Y2TiAlC (P4/mmm)

This crystal was built from Y3AlC (Pm-3m) by replacing 33.3% of the Y by Ti in an ordered pattern.

Structure relaxed by r2SCAN in the program VASP. Also run on that structure: the hybrid HSE06 (VASP). Relaxed separately: PBEsol (VASP) and the machine-learned potential PET-OMAD-S.

Computing times, on virtual CPUs of a shared Intel Xeon server
Method | k-points | One run
r2SCAN (VASP) | 8×8×8 | not given
PBEsol (VASP) | 8×8×8 | not given
rSCAN (Quantum ESPRESSO) | 8×8×8 | 6.3 min on 6 CPUs
SCAN+rVV10 (VASP) | 8×8×8 | not given
HSE06 (VASP) | 8×8×8 | not given
PET-OMAD-S | n/a | under 1 s on 1 CPU
PBEsol+DMFT (w2dynamics) | 10×8×8 | not given
One run is the wall time to compute the 5-atom cell from scratch, at fixed geometry with those k-points, plus any analysis of its bands, orbitals and charges, which differs between methods. HSE06 (VASP) takes its exact exchange from every second k-point along each axis. DMFT's k-points and times are for primitive cells, which can have fewer atoms, and one run covers its bands and all the iterations of its loop.

A machine-learned potential finds that this structure, once disturbed, distorts and gains at least 10 meV per atom. The formation energy's elemental references include diamond-cubic C. HSE06 tends to make a metal's bands too wide and its moments too large, so a GGA is often nearer to measurement. The density of states is a broadened average over interpolated bands, and can be 20% or more from the value at the Fermi level itself.

The crystal is tetragonal (P4/mmm). Its primitive cell in fractional coordinates:
a, b, c = 4.26, 4.867, 4.867 Å; α, β, γ = 90°, 90°, 90°
C 0.5 0.5 0.5
Al 0 0 0
Ti 0 0.5 0.5
Y 0.5 0 0.5
Y 0.5 0.5 0

Formation energy (eV/atom): r2SCAN gives −0.516, PBEsol gives −0.424, PET-OMAD-S gives −0.442
Volume per atom (Å³): r2SCAN gives 20.18, PBEsol gives 19.61, PET-OMAD-S gives 19.69
Bulk modulus (GPa): PBEsol gives 101, PET-OMAD-S gives 96
Density of states within 0.4 eV of E_F (states/eV per atom): r2SCAN gives 0.71, HSE06 gives 0.52, PBEsol gives 0.77
Shear modulus (GPa): PBEsol gives 74, PET-OMAD-S gives 69
Debye temperature from elasticity (K): PBEsol gives 496, PET-OMAD-S gives 481

It has no band gap in r2SCAN, and the states at the Fermi level are mainly Ti d and Y d. It has none in HSE06 either. Dynamical mean-field theory (PBEsol+DMFT in w2dynamics; U = 3.7 eV and J = 0.57 eV on Ti d) describes the paramagnet at 600 K. Such results depend on U and J. The paramagnet is a Fermi liquid. It has a mass enhancement of 1.3 and no large unscreened d moment.

At 0 K, PBEsol finds no imaginary vibration at the zone centre, though PET-OMAD-S finds it unstable, with imaginary vibration in a supercell of 80 atoms (down to 50i cm⁻¹).